Relaxed structures: RbH

In RbH, a fraction x of the Rb atoms was replaced by Cs. Every composition used one cell of 8 atoms with 4 of these sites, and the atoms and the lattice relaxed.

RbH (Fm-3m), relaxed in PBE (CP2K):
{"group": "Fm-3m", "cell": {"a": 5.937}, "sites": [["H", "4a", 0, 0, 0], ["Rb", "4b", 0, 0, 0.5]]}

CsRbH2 (P4/mmm), relaxed in PBE (CP2K):
{"group": "P4/mmm", "cell": {"a": 4.448, "c": 5.951}, "sites": [["Cs", "1b", 0, 0, 0.5], ["H", "1a", 0, 0, 0], ["H", "1d", 0.5, 0.5, 0.5], ["Rb", "1c", 0.5, 0.5, 0]]}

Cs3RbH4 (Pm-3m), relaxed in r2SCAN (GPAW):
{"group": "Pm-3m", "cell": {"a": 6.305}, "sites": [["Cs", "3c", 0, 0.5, 0.5], ["H", "1b", 0.5, 0.5, 0.5], ["H", "3d", 0, 0, 0.5], ["Rb", "1a", 0, 0, 0]]}

CsH (Fm-3m), relaxed in PBE (CP2K):
{"group": "Fm-3m", "cell": {"a": 6.476}, "sites": [["Cs", "4b", 0, 0, 0.5], ["H", "4a", 0, 0, 0]]}
